Relaxed structures: MnCo2Al

In MnCo2Al, one Al atom in 8 was replaced by Fe or As. All runs used one cell of 32 atoms, in which the atoms and the lattice relaxed.

Fe substituting for Al in MnCo2Al (Fm-3m), 1 in 8, spin-polarized, relaxed in r2SCAN:
{"group": "Fm-3m", "cell": {"a": 11.324}, "sites": [["Al", "4a", 0, 0, 0], ["Al", "24d", 0, 0.25, 0.25], ["Co", "32f", 0.1231, 0.1231, 0.3769], ["Co", "32f", 0.1252, 0.1252, 0.1252], ["Fe", "4b", 0, 0, 0.5], ["Mn", "8c", 0.25, 0.25, 0.25], ["Mn", "24e", 0, 0, 0.2486]]}

Fe substituting for Al in MnCo2Al (Fm-3m), 1 in 8, spin-polarized, relaxed in PBEsol:
{"group": "Fm-3m", "cell": {"a": 11.249}, "sites": [["Al", "4a", 0, 0, 0], ["Al", "24d", 0, 0.25, 0.25], ["Co", "32f", 0.1226, 0.1226, 0.3774], ["Co", "32f", 0.1252, 0.1252, 0.1252], ["Fe", "4b", 0, 0, 0.5], ["Mn", "8c", 0.25, 0.25, 0.25], ["Mn", "24e", 0, 0, 0.2487]]}

As substituting for Al in MnCo2Al (Fm-3m), 1 in 8, spin-polarized, relaxed in r2SCAN:
{"group": "Fm-3m", "cell": {"a": 11.333}, "sites": [["Al", "4a", 0, 0, 0], ["Al", "24d", 0, 0.25, 0.25], ["As", "4b", 0, 0, 0.5], ["Co", "32f", 0.1233, 0.1233, 0.3767], ["Co", "32f", 0.1252, 0.1252, 0.1252], ["Mn", "8c", 0.25, 0.25, 0.25], ["Mn", "24e", 0, 0, 0.2467]]}

As substituting for Al in MnCo2Al (Fm-3m), 1 in 8, spin-polarized, relaxed in PBEsol:
{"group": "Fm-3m", "cell": {"a": 11.264}, "sites": [["Al", "4a", 0, 0, 0], ["Al", "24d", 0, 0.25, 0.25], ["As", "4b", 0, 0, 0.5], ["Co", "32f", 0.1232, 0.1232, 0.3768], ["Co", "32f", 0.1252, 0.1252, 0.1252], ["Mn", "8c", 0.25, 0.25, 0.25], ["Mn", "24e", 0, 0, 0.2468]]}
